Relaxed structures: Ga3PSb2

In Ga3PSb2, every Ga atom was replaced by Al or In. Each began in the structure of Ga3PSb2, and the atoms and the lattice relaxed within its symmetry.

Ga3PSb2 (Imm2), relaxed in PBEsol (VASP):
{"group": "Imm2", "cell": {"a": 4.165, "b": 12.473, "c": 5.869}, "sites": [["Ga", "2a", 0, 0, 0.9675], ["Ga", "4d", 0, 0.3471, 0.0166], ["P", "2b", 0, 0.5, 0.2522], ["Sb", "4d", 0, 0.1652, 0.2485]]}

Ga3PSb2 (Imm2), relaxed in LDA (GPAW):
{"group": "Imm2", "cell": {"a": 4.135, "b": 12.385, "c": 5.826}, "sites": [["Ga", "2a", 0, 0, 0.9698], ["Ga", "4d", 0, 0.3458, 0.0153], ["P", "2b", 0, 0.5, 0.2523], ["Sb", "4d", 0, 0.1651, 0.2487]]}

Ga3PSb2 (Imm2), relaxed in SCAN (VASP):
{"group": "Imm2", "cell": {"a": 4.174, "b": 12.49, "c": 5.881}, "sites": [["Ga", "2a", 0, 0, 0.0313], ["Ga", "4d", 0, 0.3467, 0.9841], ["P", "2b", 0, 0.5, 0.7483], ["Sb", "4d", 0, 0.1653, 0.7511]]}

Ga3PSb2 (Imm2), relaxed in PBE (SIESTA):
{"group": "Imm2", "cell": {"a": 4.254, "b": 12.736, "c": 5.995}, "sites": [["Ga", "2a", 0, 0, 0.0317], ["Ga", "4d", 0, 0.3469, 0.9836], ["P", "2b", 0, 0.5, 0.7483], ["Sb", "4d", 0, 0.1653, 0.7514]]}

Al3PSb2 (Imm2), relaxed in PBEsol (VASP):
{"group": "Imm2", "cell": {"a": 4.194, "b": 12.577, "c": 5.917}, "sites": [["Al", "2a", 0, 0, 0.9656], ["Al", "4d", 0, 0.3474, 0.0176], ["P", "2b", 0, 0.5, 0.2541], ["Sb", "4d", 0, 0.1648, 0.2475]]}

Al3PSb2 (Imm2), relaxed in LDA (GPAW):
{"group": "Imm2", "cell": {"a": 4.156, "b": 12.458, "c": 5.862}, "sites": [["Al", "2a", 0, 0, 0.0332], ["Al", "4d", 0, 0.3468, 0.983], ["P", "2b", 0, 0.5, 0.7462], ["Sb", "4d", 0, 0.1648, 0.7523]]}

Al3PSb2 (Imm2), relaxed in PBE (SIESTA):
{"group": "Imm2", "cell": {"a": 4.244, "b": 12.729, "c": 5.991}, "sites": [["Al", "2a", 0, 0, 0.9664], ["Al", "4d", 0, 0.3472, 0.0173], ["P", "2b", 0, 0.5, 0.2532], ["Sb", "4d", 0, 0.1648, 0.2479]]}

In3PSb2 (Imm2), relaxed in LDA (GPAW):
{"group": "Imm2", "cell": {"a": 4.402, "b": 13.214, "c": 6.214}, "sites": [["In", "2a", 0, 0, 0.9712], ["In", "4d", 0, 0.3455, 0.0149], ["P", "2b", 0, 0.5, 0.2537], ["Sb", "4d", 0, 0.1654, 0.2477]]}

In3PSb2 (Imm2), relaxed in SCAN (VASP):
{"group": "Imm2", "cell": {"a": 4.457, "b": 13.358, "c": 6.314}, "sites": [["In", "2a", 0, 0, 0.9696], ["In", "4d", 0, 0.3443, 0.0156], ["P", "2b", 0, 0.5, 0.2518], ["Sb", "4d", 0, 0.1646, 0.2487]]}

In3PSb2 (Imm2), relaxed in PBE (SIESTA):
{"group": "Imm2", "cell": {"a": 4.55, "b": 13.657, "c": 6.423}, "sites": [["In", "2a", 0, 0, 0.0283], ["In", "4d", 0, 0.346, 0.9853], ["P", "2b", 0, 0.5, 0.7466], ["Sb", "4d", 0, 0.1655, 0.7523]]}

Al3PSb2 (Imm2), held on the lattice of Ga3PSb2, relaxed in PBEsol (VASP):
{"group": "Imm2", "cell": {"a": 4.165, "b": 12.473, "c": 5.869}, "sites": [["Al", "2a", 0, 0, 0.9651], ["Al", "4d", 0, 0.3475, 0.0176], ["P", "2b", 0, 0.5, 0.255], ["Sb", "4d", 0, 0.1648, 0.2473]]}

Al3PSb2 (Imm2), held on the lattice of Ga3PSb2, relaxed in LDA (GPAW):
{"group": "Imm2", "cell": {"a": 4.136, "b": 12.385, "c": 5.826}, "sites": [["Al", "2a", 0, 0, 0.9664], ["Al", "4d", 0, 0.3468, 0.017], ["P", "2b", 0, 0.5, 0.2544], ["Sb", "4d", 0, 0.1648, 0.2476]]}

Al3PSb2 (Imm2), held on the lattice of Ga3PSb2, relaxed in PBE (SIESTA):
{"group": "Imm2", "cell": {"a": 4.254, "b": 12.739, "c": 5.995}, "sites": [["Al", "2a", 0, 0, 0.9663], ["Al", "4d", 0, 0.3472, 0.0172], ["P", "2b", 0, 0.5, 0.2532], ["Sb", "4d", 0, 0.1648, 0.2481]]}
